Relaxed structures: CaFeIrGe2

The Fe and Ir atoms of CaFeIrGe2 were arranged in different patterns on the sites that they share. All patterns used one cell of 15 atoms with 6 of these sites, and the atoms and the lattice relaxed.

CaFeIrGe2 (F222), I-4m2 order, spin-polarized, relaxed in r2SCAN:
{"group": "F222", "cell": {"a": 5.733, "b": 5.734, "c": 10.701}, "sites": [["Ca", "4a", 0, 0, 0], ["Fe", "4d", 0.25, 0.25, 0.75], ["Ge", "8g", 0, 0, 0.38], ["Ir", "4c", 0.25, 0.25, 0.25]]}

CaFeIrGe2 (started in F222), I-4m2 order, spin-polarized, relaxed in PBEsol (doubtful: it relaxed to a cell whose proportions differ from the given one's by over 8%):
{"group": "I-4m2", "cell": {"a": 4.057, "c": 10.266}, "sites": [["Ca", "2a", 0, 0, 0], ["Fe", "2d", 0, 0.5, 0.75], ["Ge", "4e", 0, 0, 0.3735], ["Ir", "2c", 0, 0.5, 0.25]]}

CaFeIrGe2 (F222), F222 order, spin-polarized, relaxed in PBEsol (doubtful: it relaxed to a cell whose proportions differ from the given one's by over 8%):
{"group": "F222", "cell": {"a": 5.755, "b": 10.127, "c": 17.311}, "sites": [["Ca", "4a", 0, 0, 0], ["Ca", "8g", 0, 0, 0.3329], ["Fe", "4c", 0.25, 0.25, 0.25], ["Fe", "8h", 0.25, 0.25, 0.0812], ["Ge", "8f", 0, 0.1278, 0.5], ["Ge", "16k", 0.0207, 0.1296, 0.1666], ["Ir", "4d", 0.25, 0.25, 0.75], ["Ir", "8h", 0.25, 0.25, 0.5845]]}

CaFeIrGe2 (C2), spin-polarized, relaxed in PBEsol (doubtful: it relaxed to a cell whose proportions differ from the given one's by over 8%):
{"group": "C2", "cell": {"a": 5.74, "b": 17.205, "c": 5.858, "beta": 119.28}, "sites": [["Ca", "2a", 0, 0.3334, 0], ["Ca", "2a", 0, 0.6671, 0], ["Ca", "2a", 0, 0.9996, 0], ["Fe", "2b", 0, 0.0807, 0.5], ["Fe", "2b", 0, 0.42, 0.5], ["Fe", "2b", 0, 0.5824, 0.5], ["Ge", "4c", 0.1147, 0.5031, 0.2544], ["Ge", "4c", 0.1295, 0.1597, 0.2552], ["Ge", "4c", 0.1383, 0.8371, 0.2567], ["Ir", "2b", 0, 0.2471, 0.5], ["Ir", "2b", 0, 0.749, 0.5], ["Ir", "2b", 0, 0.921, 0.5]]}
